Crystal record: WCu2Al (P4mm)

WCu2Al was built from TaCu2Al (P4mm) by replacing Ta by W.

Method
r2SCAN: meta-GGA DFT (our DFT code), gave the structure
PBEsol: plane-wave DFT (our DFT code), relaxed for itself

Computing times, on virtual CPUs of a shared AMD EPYC server
Method | k-points | One run
r2SCAN (our DFT code) | 13×13×5 | 30 s on 1 CPU
PBEsol (our DFT code) | 13×13×5 | 26 s on 1 CPU
rMGGAC (VASP) | 13×13×5 | not given
rSCAN (GPAW) | 13×13×5 | not given
HSE03 (our DFT code) | 11×11×4 | 53 s on 2 CPUs
HSE06 (our DFT code) | 11×11×4 | 49 s on 2 CPUs
One run is the wall time to compute the 4-atom cell from scratch, at fixed geometry with those k-points, plus any analysis of its bands, orbitals and charges, which differs between methods.

The plasma energy is the unscreened one, from the bands' slopes on the Fermi surface, which was sampled on a fine grid of its own, and not on the k-mesh. It is not the plasmon's energy, which is shifted by transitions between bands. Among metals that have been measured, Drude fits to optical data mostly come within 10% of such values for simple and noble metals. They are up to about 40% lower for transition metals and their compounds, and lower still for strongly correlated ones. The mean over directions is a root mean square. Spin-orbit coupling can matter with W: in tests on metals with 5d elements, it lowered the plasma energy by 5% typically and 17% at most. The resistivity is only the part that phonons cause in a perfect, ordered crystal, by the Boltzmann equation with harmonic phonons and no thermal expansion. In tests, half of 74 compounds measured 1.1 to 2 times r2SCAN's value, or 1.2 to 2.1 times PBEsol's, in part from their defects. A quarter measured more, carbides often several times as much, and a few about a third less than was computed. Spin-orbit coupling is left out, and can matter with W: in tests with Ta, W, Re, Ir and Pt, leaving it out put the resistivity 4 to 36% low. The mean over directions is the inverse of the mean conductivity, and is near a polycrystal's value.

Structure
The crystal is tetragonal, P4mm (No. 99), with a = 2.753 Å, c = 6.979 Å. Its sites are Al 1b (1/2, 1/2, 0.770); Cu 1a (0, 0, 0.003), 1b (1/2, 1/2, 0.225); W 1a (0, 0, 0.484).

Stability
At 0 K, r2SCAN finds no imaginary vibration in a supercell of 200 atoms.

Properties
Method | Formation energy (eV/atom) | Volume per atom (Å³) | Resistivity from phonons at 300 K (mean over directions), in μΩ cm | Drude plasma energy (mean over directions), in eV
r2SCAN | 0.019 | 13.22 | 15.4 | 5.09
PBEsol | 0.020 | 13.11 | 14.8 | 5.06

It has no band gap in r2SCAN. It has none in HSE03 or HSE06 either. The force field EAM disagrees on the volume per atom, giving 14.64 Å³.